Relaxed structures: TaCo2Ni

The outermost plane of Co on both faces of a (100) film of TaCo2Ni was replaced by Cu, Ru or Ir. The film has 20 atoms in its cell. They relaxed, at the in-plane lattice that an earlier step gave it.

A (100) film of TaCo2Ni, about 9 Å thick, spin-polarized, relaxed in PBEsol:
20
Lattice="7.3268 0 0 0 3.5918 0 0 0 20.1837" pbc="T T F"
Co 0.069 1.796 6.508
Co 1.793 0 6.612
Ni 5.523 0 6.593
Ta 3.653 1.796 6.555
Co 3.656 0 8.183
Ta 7.317 0 8.329
Ni 1.861 1.796 8.326
Co 5.444 1.796 8.299
Co 1.845 0 10.092
Ni 5.466 0 10.092
Ta 3.671 1.796 10.092
Co 7.318 1.796 10.092
Ta 7.317 0 11.855
Ni 1.861 1.796 11.858
Co 5.444 1.796 11.885
Co 3.656 0 12.001
Co 1.793 0 13.572
Ni 5.523 0 13.591
Ta 3.653 1.796 13.629
Co 0.069 1.796 13.676

A (100) film of TaCo2Ni, about 9 Å thick, spin-polarized, relaxed in r2SCAN (doubtful):
20
Lattice="7.3268 0 0 0 3.5918 0 0 0 20.1837" pbc="T T F"
Co 0.017 1.796 6.307
Co 1.79 0 6.466
Ta 3.754 1.796 6.475
Ni 5.506 0 6.561
Co 3.645 0 8.184
Ni 1.858 1.796 8.249
Ta 7.309 0 8.263
Co 5.444 1.796 8.312
Co 1.829 0 10.092
Ni 5.479 0 10.092
Co 0.008 1.796 10.092
Ta 3.642 1.796 10.092
Ta 7.309 0 11.92
Ni 1.858 1.796 11.935
Co 5.444 1.796 11.872
Co 3.645 0 12
Ni 5.506 0 13.623
Co 1.79 0 13.718
Ta 3.754 1.796 13.708
Co 0.017 1.796 13.876

A (100) film of TaCo2Ni, about 9 Å thick, with Cu for the outermost Co, spin-polarized, relaxed in PBEsol:
20
Lattice="7.3268 0 0 0 3.5918 0 0 0 20.1668" pbc="T T F"
Cu 7.261 1.796 6.375
Cu 1.77 0 6.5
Ni 5.525 0 6.613
Ta 3.838 1.796 6.608
Co 3.646 0 8.178
Ta 7.307 0 8.342
Ni 1.839 1.796 8.255
Co 5.454 1.796 8.375
Co 1.84 0 10.083
Ni 5.479 0 10.083
Co 0.036 1.796 10.083
Ta 3.622 1.796 10.083
Ta 7.307 0 11.824
Co 5.454 1.796 11.792
Ni 1.839 1.796 11.912
Co 3.646 0 11.989
Ni 5.525 0 13.554
Ta 3.838 1.796 13.559
Cu 1.77 0 13.667
Cu 7.261 1.796 13.792

A (100) film of TaCo2Ni, about 9 Å thick, with Cu for the outermost Co, spin-polarized, relaxed in r2SCAN (doubtful):
20
Lattice="7.3268 0 0 0 3.5918 0 0 0 20.1668" pbc="T T F"
Cu 7.278 1.796 6.311
Cu 1.805 0 6.441
Ta 3.8 1.796 6.518
Ni 5.501 0 6.552
Co 3.657 0 8.201
Ni 1.848 1.796 8.229
Ta 7.307 0 8.26
Co 5.449 1.796 8.328
Co 1.819 0 10.083
Ni 5.497 0 10.083
Co 0.017 1.796 10.083
Ta 3.633 1.796 10.083
Co 5.449 1.796 11.839
Ta 7.307 0 11.906
Ni 1.848 1.796 11.938
Co 3.657 0 11.966
Ni 5.501 0 13.615
Ta 3.8 1.796 13.649
Cu 1.805 0 13.726
Cu 7.278 1.796 13.856

A (100) film of TaCo2Ni, about 9 Å thick, with Ru for the outermost Co, spin-polarized, relaxed in PBEsol:
20
Lattice="7.3268 0 0 0 3.5918 0 0 0 20.1668" pbc="T T F"
Ru 1.899 0 6.391
Ta 3.712 1.796 6.427
Ru 7.309 1.796 6.435
Ni 5.485 0 6.602
Co 3.651 0 8.208
Ta 7.315 0 8.295
Ni 1.881 1.796 8.284
Co 5.403 1.796 8.309
Co 1.829 0 10.083
Ni 5.465 0 10.083
Co 0.004 1.796 10.083
Ta 3.651 1.796 10.083
Ta 7.315 0 11.872
Ni 1.881 1.796 11.883
Co 5.403 1.796 11.857
Co 3.651 0 11.959
Ni 5.485 0 13.565
Ta 3.712 1.796 13.74
Ru 7.309 1.796 13.732
Ru 1.899 0 13.776

A (100) film of TaCo2Ni, about 9 Å thick, with Ru for the outermost Co, spin-polarized, relaxed in r2SCAN (doubtful):
20
Lattice="7.3268 0 0 0 3.5918 0 0 0 20.1668" pbc="T T F"
Ru 1.978 0 6.275
Ta 3.706 1.796 6.289
Ru 7.269 1.796 6.351
Ni 5.44 0 6.469
Co 3.654 0 8.217
Ta 7.319 0 8.173
Ni 1.888 1.796 8.216
Co 5.407 1.796 8.237
Co 1.776 0 10.083
Ni 5.505 0 10.083
Co 0.016 1.796 10.083
Ta 3.64 1.796 10.083
Co 3.654 0 11.95
Co 5.407 1.796 11.93
Ta 7.319 0 11.994
Ni 1.888 1.796 11.951
Ni 5.44 0 13.698
Ru 7.269 1.796 13.816
Ru 1.978 0 13.892
Ta 3.706 1.796 13.878

A (100) film of TaCo2Ni, about 9 Å thick, with Ir for the outermost Co, spin-polarized, relaxed in PBEsol:
20
Lattice="7.3268 0 0 0 3.5918 0 0 0 20.1668" pbc="T T F"
Ir 1.907 0 6.405
Ta 3.741 1.796 6.422
Ir 7.231 1.796 6.384
Ni 5.471 0 6.597
Co 3.669 0 8.224
Ta 7.316 0 8.283
Ni 1.897 1.796 8.284
Co 5.421 1.796 8.324
Co 1.814 0 10.083
Ni 5.478 0 10.083
Co 0.009 1.796 10.083
Ta 3.651 1.796 10.083
Co 5.421 1.796 11.843
Co 3.669 0 11.943
Ta 7.316 0 11.884
Ni 1.897 1.796 11.882
Ni 5.471 0 13.569
Ta 3.741 1.796 13.745
Ir 1.907 0 13.761
Ir 7.231 1.796 13.783

A (100) film of TaCo2Ni, about 9 Å thick, with Ir for the outermost Co, spin-polarized, relaxed in r2SCAN (doubtful):
20
Lattice="7.3268 0 0 0 3.5918 0 0 0 20.1668" pbc="T T F"
Ir 1.956 0 6.291
Ta 3.736 1.796 6.252
Ir 7.219 1.796 6.31
Ni 5.437 0 6.474
Co 3.68 0 8.218
Ta 7.316 0 8.159
Ni 1.92 1.796 8.219
Co 5.388 1.796 8.238
Co 1.759 0 10.083
Ni 5.523 0 10.083
Co 0.029 1.796 10.083
Ta 3.644 1.796 10.083
Co 3.68 0 11.949
Ni 1.92 1.796 11.948
Co 5.388 1.796 11.929
Ta 7.316 0 12.008
Ni 5.437 0 13.693
Ir 1.956 0 13.876
Ta 3.736 1.796 13.914
Ir 7.219 1.796 13.856
